Relaxed structures: OsO2

In OsO2, every O atom was replaced by S or Se. Each began in the structure of OsO2, and the atoms and the lattice relaxed within its symmetry.

OsO2 (P42/mnm), relaxed in optB88-vdW (CP2K):
{"group": "P4_2/mnm", "cell": {"a": 4.498, "c": 3.211}, "sites": [["O", "4f", 0.1921, 0.8079, 0.5], ["Os", "2a", 0, 0, 0]]}

OsS2 (P42/mnm), unstable to distortion according to a learned potential, relaxed in r2SCAN (VASP):
{"group": "P4_2/mnm", "cell": {"a": 5.33, "c": 3.685}, "sites": [["Os", "2a", 0, 0, 0], ["S", "4f", 0.192, 0.808, 0.5]]}

OsS2 (P42/mnm), unstable to distortion according to a learned potential, relaxed in optB88-vdW (CP2K):
{"group": "P4_2/mnm", "cell": {"a": 5.375, "c": 3.702}, "sites": [["Os", "2a", 0, 0, 0], ["S", "4f", 0.1924, 0.8076, 0.5]]}

OsSe2 (P42/mnm), unstable to distortion according to a learned potential, relaxed in r2SCAN (VASP):
{"group": "P4_2/mnm", "cell": {"a": 5.623, "c": 3.878}, "sites": [["Os", "2a", 0, 0, 0], ["Se", "4f", 0.1921, 0.8079, 0.5]]}

OsSe2 (P42/mnm), unstable to distortion according to a learned potential, relaxed in optB88-vdW (CP2K):
{"group": "P4_2/mnm", "cell": {"a": 5.701, "c": 3.913}, "sites": [["Os", "2a", 0, 0, 0], ["Se", "4f", 0.1925, 0.8075, 0.5]]}
